Relaxed structures: Mg2SnSe6S

In a sheet of Mg2SnSe6S, every S atom was replaced by O or Te. Each began in the structure of Mg2SnSe6S, and the atoms and the in-plane lattice relaxed within its symmetry.

A sheet of Mg2SnSe6O, unstable to distortion according to a learned potential, relaxed in PBE (VASP):
10
Lattice="6.9187 0 0 -3.4593 5.9917 0 0 0 16.7142" pbc="T T F"
Se -1.192 2.156 6.511
Se 2.188 3.882 6.511
Se -0.997 5.946 6.511
Mg 0 0 6.907
Sn 3.459 1.997 7.714
Mg 0 3.994 7.919
O 3.459 1.997 9.697
Se 0.984 2.946 10.263
Se -1.4 3.666 10.263
Se 0.416 5.371 10.263

A sheet of Mg2SnSe6Te, unstable to distortion according to a learned potential, relaxed in PBE (VASP):
10
Lattice="7.062 0 0 -3.531 6.1159 0 0 0 16.8562" pbc="T T F"
Se -1.142 2.206 6.492
Se 2.192 4.024 6.492
Se -1.05 6.002 6.492
Mg 0 0 7.041
Sn 3.531 2.039 7.419
Mg 0 4.077 8.051
Te 3.531 2.039 10.224
Se 0.782 2.773 10.34
Se -1.52 4.052 10.34
Se 0.739 5.406 10.34
